Relaxed structures: InGa2Al3P6

In InGa2Al3P6, one Ga atom in 6 (site 2 of 2) was replaced by Si, Zn or Sn. All runs used one cell of 36 atoms, in which the atoms and the lattice relaxed.

Si substituting for Ga (site 2 of 2) in InGa2Al3P6 (Cm), 1 in 6, relaxed in PBEsol:
36
Lattice="-2.5076 0 8.8647 -7.2009 -5.9213 -0.0192 7.2009 -5.9213 0.0192" pbc="T T T"
In 3.832 -7.9 0.527
In -3.328 -5.921 0.497
In 3.832 -3.942 0.527
Ga 0.489 -9.893 0.991
Si 0.471 -5.921 1.02
Ga 0.489 -1.95 0.991
P 0.339 -7.867 2.266
P -6.867 -5.921 2.311
P 0.339 -3.976 2.266
P -2.971 -9.87 2.988
P -2.967 -5.921 2.98
P -2.971 -1.973 2.988
Al -1.753 -7.891 3.458
Al 5.45 -5.921 3.493
Al -1.753 -3.952 3.458
Al 2.057 -7.886 3.982
Al -5.138 -5.921 3.956
Al 2.057 -3.957 3.982
P -5.301 -7.89 5.288
P 1.865 -5.921 5.325
P -5.301 -3.952 5.288
P -1.392 -7.91 5.776
P -8.605 -5.921 5.768
P -1.392 -3.932 5.776
Ga -0.224 -9.879 6.364
Ga -0.272 -5.921 6.383
Ga -0.224 -1.964 6.364
Al -3.496 -7.92 6.863
Al 3.683 -5.921 6.87
Al -3.496 -3.922 6.863
P -3.666 -9.885 8.173
P -3.583 -5.921 8.204
P -3.666 -1.958 8.173
P -7.191 -7.885 8.666
P -0.076 -5.921 8.744
P -7.191 -3.958 8.666

Zn substituting for Ga (site 2 of 2) in InGa2Al3P6 (Cm), 1 in 6, relaxed in PBEsol:
36
Lattice="-2.5255 0 8.9522 -7.2567 -5.8246 -0.0207 7.2567 -5.8246 0.0207" pbc="T T T"
In 3.912 -7.741 0.502
In -3.318 -5.825 0.482
In 3.912 -3.909 0.502
Ga 0.498 -9.69 1.023
Zn 0.494 -5.825 1.028
Ga 0.498 -1.959 1.023
P -6.927 -5.825 2.344
P 0.33 -7.761 2.367
P 0.33 -3.888 2.367
P -3.031 -9.706 2.985
P -3.019 -5.825 2.991
P -3.031 -1.944 2.985
Al -1.755 -7.774 3.496
Al 5.478 -5.825 3.519
Al -1.755 -3.875 3.496
Al 2.051 -7.775 4.002
Al -5.185 -5.825 3.997
Al 2.051 -3.874 4.002
P -5.353 -7.768 5.362
P 1.911 -5.825 5.365
P -5.353 -3.881 5.362
P -1.428 -7.76 5.831
P -8.681 -5.825 5.807
P -1.428 -3.889 5.831
Ga -0.226 -9.702 6.441
Ga -0.204 -5.825 6.45
Ga -0.226 -1.947 6.441
Al -3.548 -7.741 6.928
Al 3.713 -5.825 6.938
Al -3.548 -3.909 6.928
P -3.649 -9.701 8.262
P -3.637 -5.825 8.276
P -3.649 -1.948 8.262
P -7.262 -7.767 8.755
P -0.038 -5.825 8.771
P -7.262 -3.882 8.755

Sn substituting for Ga (site 2 of 2) in InGa2Al3P6 (Cm), 1 in 6, relaxed in PBEsol:
36
Lattice="-2.5102 0 8.945 -7.2438 -5.9475 -0.0294 7.2438 -5.9475 0.0294" pbc="T T T"
In 3.9 -7.956 0.531
In -3.391 -5.947 0.491
In 3.9 -3.939 0.531
Ga 0.5 -9.976 0.983
Ga 0.5 -1.919 0.983
Sn 0.456 -5.947 1.073
P -6.899 -5.947 2.335
P 0.326 -8.117 2.434
P 0.326 -3.778 2.434
P -3.006 -9.929 3.003
P -2.948 -5.947 2.985
P -3.006 -1.966 3.003
Al -1.791 -7.966 3.533
Al 5.485 -5.947 3.541
Al -1.791 -3.929 3.533
Al 2.085 -7.954 4.048
Al -5.136 -5.947 3.978
Al 2.085 -3.941 4.048
P -5.328 -7.914 5.337
P 1.897 -5.947 5.34
P -5.328 -3.981 5.337
P -1.398 -7.942 5.847
P -8.656 -5.947 5.808
P -1.398 -3.953 5.847
Ga -0.224 -9.924 6.423
Ga -0.238 -5.947 6.396
Ga -0.224 -1.971 6.423
Al -3.525 -7.959 6.895
Al 3.696 -5.947 6.931
Al -3.525 -3.936 6.895
P -3.738 -5.947 8.133
P -3.651 -9.92 8.233
P -3.651 -1.975 8.233
P -7.224 -7.933 8.731
P 0.11 -5.947 8.72
P -7.224 -3.962 8.731
